Relaxed structures: Ti2IrPdSi4

Biaxial strain was applied to Ti2IrPdSi4 in the (001) plane. Positive strain is tensile. Indices refer to the conventional cell of the ordered crystal (Pm). The atoms and the rest of the lattice relaxed, so that the only stress is the imposed one.

Ti2IrPdSi4 (Pm), -3% biaxial strain in the (001) plane, relaxed in r2SCAN (VASP):
{"group": "Pm", "cell": {"a": 4.632, "b": 3.78, "c": 6.689, "beta": 100.23}, "sites": [["Ir", "1a", 0.814, 0, 0.1921], ["Pd", "1b", 0.198, 0.5, 0.7934], ["Si", "1a", 0.1593, 0, 0.5334], ["Si", "1a", 0.2691, 0, 0.0308], ["Si", "1b", 0.7089, 0.5, 0.9791], ["Si", "1b", 0.8387, 0.5, 0.4601], ["Ti", "1a", 0.695, 0, 0.7104], ["Ti", "1b", 0.317, 0.5, 0.3008]]}

Ti2IrPdSi4 (Pm), -3% biaxial strain in the (001) plane, relaxed in PBE (VASP):
{"group": "Pm", "cell": {"a": 4.633, "b": 3.816, "c": 6.718, "beta": 100.27}, "sites": [["Ir", "1a", 0.8087, 0, 0.192], ["Pd", "1b", 0.199, 0.5, 0.7954], ["Si", "1a", 0.1589, 0, 0.5337], ["Si", "1a", 0.2661, 0, 0.031], ["Si", "1b", 0.723, 0.5, 0.9778], ["Si", "1b", 0.8365, 0.5, 0.4602], ["Ti", "1a", 0.6942, 0, 0.7101], ["Ti", "1b", 0.3134, 0.5, 0.2997]]}

Ti2IrPdSi4 (Pm), -1.5% biaxial strain in the (001) plane, relaxed in r2SCAN (VASP):
{"group": "Pm", "cell": {"a": 4.703, "b": 3.838, "c": 6.506, "beta": 100.23}, "sites": [["Ir", "1a", 0.8138, 0, 0.1949], ["Pd", "1b", 0.1984, 0.5, 0.7945], ["Si", "1a", 0.1589, 0, 0.5388], ["Si", "1a", 0.2678, 0, 0.0326], ["Si", "1b", 0.7069, 0.5, 0.9779], ["Si", "1b", 0.8419, 0.5, 0.4542], ["Ti", "1a", 0.6928, 0, 0.703], ["Ti", "1b", 0.3194, 0.5, 0.3041]]}

Ti2IrPdSi4 (Pm), -1.5% biaxial strain in the (001) plane, relaxed in PBE (VASP):
{"group": "Pm", "cell": {"a": 4.704, "b": 3.875, "c": 6.537, "beta": 100.31}, "sites": [["Ir", "1a", 0.8094, 0, 0.1951], ["Pd", "1b", 0.1987, 0.5, 0.7959], ["Si", "1a", 0.1592, 0, 0.5385], ["Si", "1a", 0.2654, 0, 0.0325], ["Si", "1b", 0.7193, 0.5, 0.977], ["Si", "1b", 0.8394, 0.5, 0.455], ["Ti", "1a", 0.6927, 0, 0.7038], ["Ti", "1b", 0.3159, 0.5, 0.3023]]}

Ti2IrPdSi4 (Pm), +1.5% biaxial strain in the (001) plane, relaxed in r2SCAN (VASP):
{"group": "Pm", "cell": {"a": 4.847, "b": 3.955, "c": 6.214, "beta": 100.46}, "sites": [["Ir", "1a", 0.8203, 0, 0.2015], ["Pd", "1b", 0.2049, 0.5, 0.7922], ["Si", "1a", 0.1668, 0, 0.5485], ["Si", "1a", 0.2522, 0, 0.0305], ["Si", "1b", 0.6947, 0.5, 0.982], ["Si", "1b", 0.8437, 0.5, 0.4449], ["Ti", "1a", 0.6941, 0, 0.695], ["Ti", "1b", 0.3234, 0.5, 0.3054]]}

Ti2IrPdSi4 (Pm), +1.5% biaxial strain in the (001) plane, relaxed in PBE (VASP):
{"group": "Pm", "cell": {"a": 4.847, "b": 3.993, "c": 6.239, "beta": 100.43}, "sites": [["Ir", "1a", 0.8142, 0, 0.2013], ["Pd", "1b", 0.2024, 0.5, 0.7944], ["Si", "1a", 0.1655, 0, 0.5478], ["Si", "1a", 0.2569, 0, 0.0317], ["Si", "1b", 0.7081, 0.5, 0.9791], ["Si", "1b", 0.8407, 0.5, 0.446], ["Ti", "1a", 0.6925, 0, 0.6955], ["Ti", "1b", 0.3198, 0.5, 0.3042]]}

Ti2IrPdSi4 (Pm), +3% biaxial strain in the (001) plane, relaxed in r2SCAN (VASP):
{"group": "Pm", "cell": {"a": 4.918, "b": 4.014, "c": 6.091, "beta": 100.58}, "sites": [["Ir", "1a", 0.8302, 0, 0.2083], ["Pd", "1b", 0.2139, 0.5, 0.7865], ["Si", "1a", 0.1783, 0, 0.5507], ["Si", "1a", 0.228, 0, 0.0217], ["Si", "1b", 0.6847, 0.5, 0.9919], ["Si", "1b", 0.8417, 0.5, 0.4433], ["Ti", "1a", 0.6996, 0, 0.6973], ["Ti", "1b", 0.3235, 0.5, 0.3002]]}

Ti2IrPdSi4 (Pm), +3% biaxial strain in the (001) plane, relaxed in PBE (VASP):
{"group": "Pm", "cell": {"a": 4.919, "b": 4.052, "c": 6.114, "beta": 100.49}, "sites": [["Ir", "1a", 0.823, 0, 0.207], ["Pd", "1b", 0.2104, 0.5, 0.7891], ["Si", "1a", 0.1753, 0, 0.5499], ["Si", "1a", 0.2377, 0, 0.0256], ["Si", "1b", 0.6962, 0.5, 0.9869], ["Si", "1b", 0.839, 0.5, 0.444], ["Ti", "1a", 0.6977, 0, 0.6971], ["Ti", "1b", 0.3207, 0.5, 0.3004]]}

Ti2IrPdSi4 (Pm), +3% biaxial strain in the (001) plane, other dimensions held, relaxed in r2SCAN (VASP):
{"group": "Pm", "cell": {"a": 4.918, "b": 4.014, "c": 6.35, "beta": 100.52}, "sites": [["Ir", "1a", 0.8309, 0, 0.205], ["Pd", "1b", 0.2109, 0.5, 0.7887], ["Si", "1a", 0.1712, 0, 0.5484], ["Si", "1a", 0.2308, 0, 0.0258], ["Si", "1b", 0.6828, 0.5, 0.991], ["Si", "1b", 0.8479, 0.5, 0.4427], ["Ti", "1a", 0.7009, 0, 0.6966], ["Ti", "1b", 0.3247, 0.5, 0.3019]]}

Ti2IrPdSi4 (Pm), +3% biaxial strain in the (001) plane, other dimensions held, relaxed in PBE (VASP):
{"group": "Pm", "cell": {"a": 4.919, "b": 4.052, "c": 6.379, "beta": 100.59}, "sites": [["Ir", "1a", 0.8231, 0, 0.2028], ["Pd", "1b", 0.2065, 0.5, 0.7921], ["Si", "1a", 0.1677, 0, 0.5477], ["Si", "1a", 0.242, 0, 0.0298], ["Si", "1b", 0.6968, 0.5, 0.9853], ["Si", "1b", 0.8444, 0.5, 0.4434], ["Ti", "1a", 0.6986, 0, 0.6972], ["Ti", "1b", 0.3209, 0.5, 0.3018]]}
